Relaxed structures: Li4Ag

Superlattices of Li4Ag and Cd4Ag were built with (001) interfaces. Each has n planes of Li and then n of Cd, and n was varied. Each stands free: its atoms and lattice relaxed, so the two kinds of layer share one in-plane lattice. The two pure crystals are given unstrained, in the same structure.

Li4Ag (I4/m), relaxed in MS-PBEl (VASP):
{"group": "I4/m", "cell": {"a": 6.412, "c": 4.231}, "sites": [["Ag", "2a", 0, 0, 0], ["Li", "8h", 0.1134, 0.7068, 0.5]]}

Li2Cd2Ag (P4/m), 1 + 1 superlattice, relaxed in PBEsol (Quantum ESPRESSO):
{"group": "P4/m", "cell": {"a": 6.758, "c": 3.721}, "sites": [["Ag", "1a", 0, 0, 0], ["Ag", "1d", 0.5, 0.5, 0.5], ["Cd", "4j", 0.1935, 0.3951, 0], ["Li", "4k", 0.1025, 0.7075, 0.5]]}

Li2Cd2Ag (P4/m), 1 + 1 superlattice, relaxed in MS-PBEl (VASP):
{"group": "P4/m", "cell": {"a": 6.847, "c": 3.783}, "sites": [["Ag", "1a", 0, 0, 0], ["Ag", "1d", 0.5, 0.5, 0.5], ["Cd", "4j", 0.1948, 0.3961, 0], ["Li", "4k", 0.1006, 0.7083, 0.5]]}

Li2Cd2Ag (P4/n), 2 + 2 superlattice, relaxed in PBEsol (Quantum ESPRESSO):
{"group": "P4/n", "origin": 2, "cell": {"a": 7.151, "c": 6.729}, "sites": [["Ag", "2c", 0.25, 0.25, 0.1512], ["Ag", "2c", 0.25, 0.25, 0.5968], ["Cd", "8g", 0.0462, 0.8481, 0.141], ["Li", "8g", 0.0453, 0.8518, 0.6211]]}

Cd4Ag (I4/m), relaxed in PBEsol (Quantum ESPRESSO):
{"group": "I4/m", "cell": {"a": 6.808, "c": 4.184}, "sites": [["Ag", "2a", 0, 0, 0], ["Cd", "8h", 0.1008, 0.7036, 0.5]]}

Cd4Ag (I4/m), relaxed in MS-PBEl (VASP):
{"group": "I4/m", "cell": {"a": 6.91, "c": 4.239}, "sites": [["Ag", "2a", 0, 0, 0], ["Cd", "8h", 0.1007, 0.7039, 0.5]]}
